Relaxed structures: Ti2RuSi2

Biaxial strain was applied to Ti2RuSi2 in the (001) plane. Positive strain is tensile. Indices refer to the conventional cell of the ordered crystal (Immm). The atoms and the rest of the lattice relaxed, so that the only stress is the imposed one.

Ti2RuSi2 (Immm), relaxed in PBEsol (our DFT code):
{"group": "Immm", "cell": {"a": 3.762, "b": 5.08, "c": 7.567}, "sites": [["Ru", "2b", 0, 0.5, 0.5], ["Si", "4g", 0, 0.273, 0], ["Ti", "4i", 0, 0, 0.2963]]}

Ti2RuSi2 (Immm), relaxed in LDA (VASP):
{"group": "Immm", "cell": {"a": 3.735, "b": 5.064, "c": 7.503}, "sites": [["Ru", "2b", 0, 0.5, 0.5], ["Si", "4g", 0, 0.2738, 0], ["Ti", "4i", 0, 0, 0.2961]]}

Ti2RuSi2 (Immm), relaxed in r2SCAN+SOC (our DFT code):
{"group": "Immm", "cell": {"a": 3.774, "b": 5.09, "c": 7.634}, "sites": [["Ru", "2b", 0, 0.5, 0.5], ["Si", "4g", 0, 0.273, 0], ["Ti", "4i", 0, 0, 0.296]]}

Ti2RuSi2 (Immm), relaxed in TM (VASP):
{"group": "Immm", "cell": {"a": 3.771, "b": 5.084, "c": 7.587}, "sites": [["Ru", "2b", 0, 0.5, 0.5], ["Si", "4g", 0, 0.2739, 0], ["Ti", "4i", 0, 0, 0.2961]]}

Ti2RuSi2 (Immm), relaxed in HSE06 (our DFT code):
{"group": "Immm", "cell": {"a": 3.747, "b": 5.078, "c": 7.616}, "sites": [["Ru", "2b", 0, 0.5, 0.5], ["Si", "4g", 0, 0.2733, 0], ["Ti", "4i", 0, 0, 0.2953]]}

Ti2RuSi2 (Immm), -0.8% biaxial strain in the (001) plane, relaxed in r2SCAN (our DFT code):
{"group": "Immm", "cell": {"a": 3.744, "b": 5.048, "c": 7.669}, "sites": [["Ru", "2b", 0, 0.5, 0.5], ["Si", "4g", 0, 0.2734, 0], ["Ti", "4i", 0, 0, 0.2957]]}

Ti2RuSi2 (Immm), -0.8% biaxial strain in the (001) plane, relaxed in PBEsol (our DFT code):
{"group": "Immm", "cell": {"a": 3.732, "b": 5.039, "c": 7.603}, "sites": [["Ru", "2b", 0, 0.5, 0.5], ["Si", "4g", 0, 0.2735, 0], ["Ti", "4i", 0, 0, 0.2959]]}

Ti2RuSi2 (Immm), -0.8% biaxial strain in the (001) plane, relaxed in r2SCAN+SOC (our DFT code):
{"group": "Immm", "cell": {"a": 3.744, "b": 5.049, "c": 7.669}, "sites": [["Ru", "2b", 0, 0.5, 0.5], ["Si", "4g", 0, 0.2734, 0], ["Ti", "4i", 0, 0, 0.2957]]}

Ti2RuSi2 (Immm), -0.8% biaxial strain in the (001) plane, relaxed in TM (VASP):
{"group": "Immm", "cell": {"a": 3.741, "b": 5.044, "c": 7.623}, "sites": [["Ru", "2b", 0, 0.5, 0.5], ["Si", "4g", 0, 0.2742, 0], ["Ti", "4i", 0, 0, 0.2957]]}

Ti2RuSi2 (Immm), -0.8% biaxial strain in the (001) plane, relaxed in HSE06 (our DFT code):
{"group": "Immm", "cell": {"a": 3.718, "b": 5.038, "c": 7.648}, "sites": [["Ru", "2b", 0, 0.5, 0.5], ["Si", "4g", 0, 0.2737, 0], ["Ti", "4i", 0, 0, 0.295]]}

Ti2RuSi2 (Immm), +0.8% biaxial strain in the (001) plane, relaxed in r2SCAN (our DFT code):
{"group": "Immm", "cell": {"a": 3.804, "b": 5.13, "c": 7.599}, "sites": [["Ru", "2b", 0, 0.5, 0.5], ["Si", "4g", 0, 0.2726, 0], ["Ti", "4i", 0, 0, 0.2964]]}

Ti2RuSi2 (Immm), +0.8% biaxial strain in the (001) plane, relaxed in PBEsol (our DFT code):
{"group": "Immm", "cell": {"a": 3.792, "b": 5.12, "c": 7.53}, "sites": [["Ru", "2b", 0, 0.5, 0.5], ["Si", "4g", 0, 0.2726, 0], ["Ti", "4i", 0, 0, 0.2968]]}

Ti2RuSi2 (Immm), +0.8% biaxial strain in the (001) plane, relaxed in r2SCAN+SOC (our DFT code):
{"group": "Immm", "cell": {"a": 3.804, "b": 5.131, "c": 7.599}, "sites": [["Ru", "2b", 0, 0.5, 0.5], ["Si", "4g", 0, 0.2726, 0], ["Ti", "4i", 0, 0, 0.2964]]}

Ti2RuSi2 (Immm), +0.8% biaxial strain in the (001) plane, relaxed in TM (VASP):
{"group": "Immm", "cell": {"a": 3.801, "b": 5.125, "c": 7.548}, "sites": [["Ru", "2b", 0, 0.5, 0.5], ["Si", "4g", 0, 0.2736, 0], ["Ti", "4i", 0, 0, 0.2964]]}

Ti2RuSi2 (Immm), +0.8% biaxial strain in the (001) plane, relaxed in HSE06 (our DFT code):
{"group": "Immm", "cell": {"a": 3.778, "b": 5.119, "c": 7.58}, "sites": [["Ru", "2b", 0, 0.5, 0.5], ["Si", "4g", 0, 0.2729, 0], ["Ti", "4i", 0, 0, 0.2957]]}

Ti2RuSi2 (Immm), +1.6% biaxial strain in the (001) plane, relaxed in r2SCAN (our DFT code):
{"group": "Immm", "cell": {"a": 3.835, "b": 5.17, "c": 7.563}, "sites": [["Ru", "2b", 0, 0.5, 0.5], ["Si", "4g", 0, 0.2721, 0], ["Ti", "4i", 0, 0, 0.2968]]}

Ti2RuSi2 (Immm), +1.6% biaxial strain in the (001) plane, relaxed in PBEsol (our DFT code):
{"group": "Immm", "cell": {"a": 3.822, "b": 5.161, "c": 7.493}, "sites": [["Ru", "2b", 0, 0.5, 0.5], ["Si", "4g", 0, 0.2721, 0], ["Ti", "4i", 0, 0, 0.2972]]}

Ti2RuSi2 (Immm), +1.6% biaxial strain in the (001) plane, relaxed in LDA (VASP):
{"group": "Immm", "cell": {"a": 3.795, "b": 5.144, "c": 7.429}, "sites": [["Ru", "2b", 0, 0.5, 0.5], ["Si", "4g", 0, 0.2728, 0], ["Ti", "4i", 0, 0, 0.2971]]}

Ti2RuSi2 (Immm), +1.6% biaxial strain in the (001) plane, relaxed in r2SCAN+SOC (our DFT code):
{"group": "Immm", "cell": {"a": 3.834, "b": 5.172, "c": 7.563}, "sites": [["Ru", "2b", 0, 0.5, 0.5], ["Si", "4g", 0, 0.2722, 0], ["Ti", "4i", 0, 0, 0.2968]]}

Ti2RuSi2 (Immm), +1.6% biaxial strain in the (001) plane, relaxed in TM (VASP):
{"group": "Immm", "cell": {"a": 3.832, "b": 5.166, "c": 7.51}, "sites": [["Ru", "2b", 0, 0.5, 0.5], ["Si", "4g", 0, 0.2732, 0], ["Ti", "4i", 0, 0, 0.2972]]}

Ti2RuSi2 (Immm), +1.6% biaxial strain in the (001) plane, relaxed in HSE06 (our DFT code):
{"group": "Immm", "cell": {"a": 3.808, "b": 5.16, "c": 7.545}, "sites": [["Ru", "2b", 0, 0.5, 0.5], ["Si", "4g", 0, 0.2725, 0], ["Ti", "4i", 0, 0, 0.2961]]}

Ti2RuSi2 (Immm), +1.6% biaxial strain in the (001) plane, other dimensions held, relaxed in r2SCAN (our DFT code):
{"group": "Immm", "cell": {"a": 3.835, "b": 5.17, "c": 7.63}, "sites": [["Ru", "2b", 0, 0.5, 0.5], ["Si", "4g", 0, 0.272, 0], ["Ti", "4i", 0, 0, 0.2965]]}

Ti2RuSi2 (Immm), +1.6% biaxial strain in the (001) plane, other dimensions held, relaxed in PBEsol (our DFT code):
{"group": "Immm", "cell": {"a": 3.822, "b": 5.161, "c": 7.567}, "sites": [["Ru", "2b", 0, 0.5, 0.5], ["Si", "4g", 0, 0.2719, 0], ["Ti", "4i", 0, 0, 0.2969]]}

Ti2RuSi2 (Immm), +1.6% biaxial strain in the (001) plane, other dimensions held, relaxed in r2SCAN+SOC (our DFT code):
{"group": "Immm", "cell": {"a": 3.834, "b": 5.172, "c": 7.634}, "sites": [["Ru", "2b", 0, 0.5, 0.5], ["Si", "4g", 0, 0.272, 0], ["Ti", "4i", 0, 0, 0.2965]]}

Ti2RuSi2 (Immm), +1.6% biaxial strain in the (001) plane, other dimensions held, relaxed in TM (VASP):
{"group": "Immm", "cell": {"a": 3.832, "b": 5.166, "c": 7.587}, "sites": [["Ru", "2b", 0, 0.5, 0.5], ["Si", "4g", 0, 0.273, 0], ["Ti", "4i", 0, 0, 0.2967]]}

Ti2RuSi2 (Immm), +1.6% biaxial strain in the (001) plane, other dimensions held, relaxed in HSE06 (our DFT code):
{"group": "Immm", "cell": {"a": 3.808, "b": 5.16, "c": 7.616}, "sites": [["Ru", "2b", 0, 0.5, 0.5], ["Si", "4g", 0, 0.2723, 0], ["Ti", "4i", 0, 0, 0.2958]]}
